TiNb2Mo (Immm)

The starting structure is a calculated one, made by putting other elements into a structure from the Materials Project or the Crystallography Open Database and relaxing it with the learned potential PET-OMat.

The geometry is from r2SCAN (VASP, 450 eV cutoff) under symmetry constraints. Single-point runs followed with the hybrid HSE06 (VASP). Values from PBEsol (Quantum ESPRESSO) and the machine-learned potential MACE-MPA-0 follow a separate relaxation.

Computing times, on virtual CPUs of a shared Intel Xeon server
Method | k-points | One run
r2SCAN (VASP) | 11×11×11 | not given
r2SCAN (GPAW) | 11×11×11 | 5.8 min on 8 CPUs
PBEsol (Quantum ESPRESSO) | 11×11×11 | not given
r2SCAN+rVV10 (VASP) | 11×11×11 | not given
r2SCAN-L (VASP) | 11×11×11 | not given
HSE06 (VASP) | 10×10×10 | not given
MACE-MPA-0 | n/a | under 1 s on 1 CPU
One run is the wall time to compute the 4-atom cell from scratch, at fixed geometry with those k-points, plus any analysis of its bands, orbitals and charges, which differs between methods. HSE06 (VASP) takes its exact exchange from every second k-point along each axis.

The Fermi velocity is from interpolated bands, which at times puts it 10 to 20% too low. HSE06 tends to make a metal's bands too wide and its moments too large, so a GGA is often nearer to measurement. The density of states is a broadened average over interpolated bands, and can be 20% or more from the value at the Fermi level itself.

{"space_group": "Immm (No. 71)", "abc_angstrom": [3.241, 4.597, 9.155], "angles": [90, 90, 90], "sites": [["Ti", "2a", 0, 0, 0], ["Nb", "4j", 0, 0.5, 0.2368], ["Mo", "2c", 0, 0, 0.5]]}

Property | Method and value
Formation energy (eV/atom) | r2SCAN gives −0.066, PBEsol gives −0.067, MACE-MPA-0 gives −0.062
Volume per atom (Å³) | r2SCAN gives 17.05, PBEsol gives 16.54, MACE-MPA-0 gives 17.23
Bulk modulus (GPa) | MACE-MPA-0 gives 152
Density of states at E_F (states/eV per atom) | r2SCAN gives 1.13, HSE06 gives 0.87, PBEsol gives 1.20
Mean Fermi velocity (10⁵ m/s) | r2SCAN gives 3.9, HSE06 gives 4.9, PBEsol gives 3.9

It has no band gap in r2SCAN, and the states at the Fermi level are mainly Nb d, Ti d and Mo d. It has none in HSE06 either.

A sample of this composition has been made, with a cell that fits Im-3m (Li et al., 2025).

At 0 K, MACE-MPA-0 finds no imaginary vibration in a supercell of 64 atoms.